Tetragonal AgInAl5 from first principles

AgInAl5 was derived from AgInGa5 (P4/mmm) by replacing Ga by Al.

Method
The geometry is from r2SCAN (our DFT code, 500 eV cutoff) under symmetry constraints. Single-point runs followed with the hybrid HISS+SOC (our DFT code). Values from PBEsol (our DFT code) and the machine-learned potential PET-MAD-S 1.6 follow a separate relaxation.

Computing times, on virtual CPUs of a shared AMD EPYC server
Method | k-points | One run
r2SCAN (our DFT code) | 9×9×4 | 30 s on 1 CPU
r2SCAN (VASP) | 9×9×4 | not given
PBEsol (our DFT code) | 9×9×4 | 19 s on 1 CPU
r2SCAN+SOC (our DFT code) | 9×9×4 | 48 s on 1 CPU
HISS+SOC (our DFT code) | 7×7×3 | 96 s on 6 CPUs
HSE06 (our DFT code) | 7×7×3 | 35 s on 2 CPUs
PET-MAD-S 1.6 | n/a | under 1 s on 1 CPU
One run is the wall time to compute the 7-atom cell from scratch, at fixed geometry with those k-points, plus any analysis of its bands, orbitals and charges, which differs between methods.

HISS+SOC tends to make a metal's bands too wide and its moments too large, so a GGA is often nearer to measurement. HISS is a doubly range-separated hybrid on PBE, with exact exchange only at middle range. The density of states is a broadened average over interpolated bands, and can be 20% or more from the value at the Fermi level itself.

Structure
The crystal is tetragonal (P4/mmm). Its primitive cell in POSCAR format:
AgInAl5
1.0
0 -2.8483 2.8483
0 2.8483 2.8483
-8.2716 0 0
Al Ag In
5 1 1
Direct
0.5 0.5 0
0 0.5 0.2424
0 0.5 0.7576
0.5 0 0.2424
0.5 0 0.7576
0 0 0
0.5 0.5 0.5

Properties
Property | r2SCAN | PBEsol | HISS+SOC | PET-MAD-S 1.6
Formation energy (eV/atom) | 0.134 | 0.108 | n/a | 0.115
Volume per atom (Å³) | 19.17 | 19.04 | n/a | 18.96
Bulk modulus (GPa) | n/a | 69 | n/a | 70
Density of states at E_F (states/eV per atom) | 0.35 | 0.37 | 0.24 | n/a
Highest phonon at Γ (cm⁻¹) | n/a | 280 | n/a | 296

It has no band gap in r2SCAN. It has none in HISS+SOC or HSE06 either.

Stability
At 0 K, PBEsol finds no imaginary vibration at the zone centre. In r2SCAN it is unstable against its elements.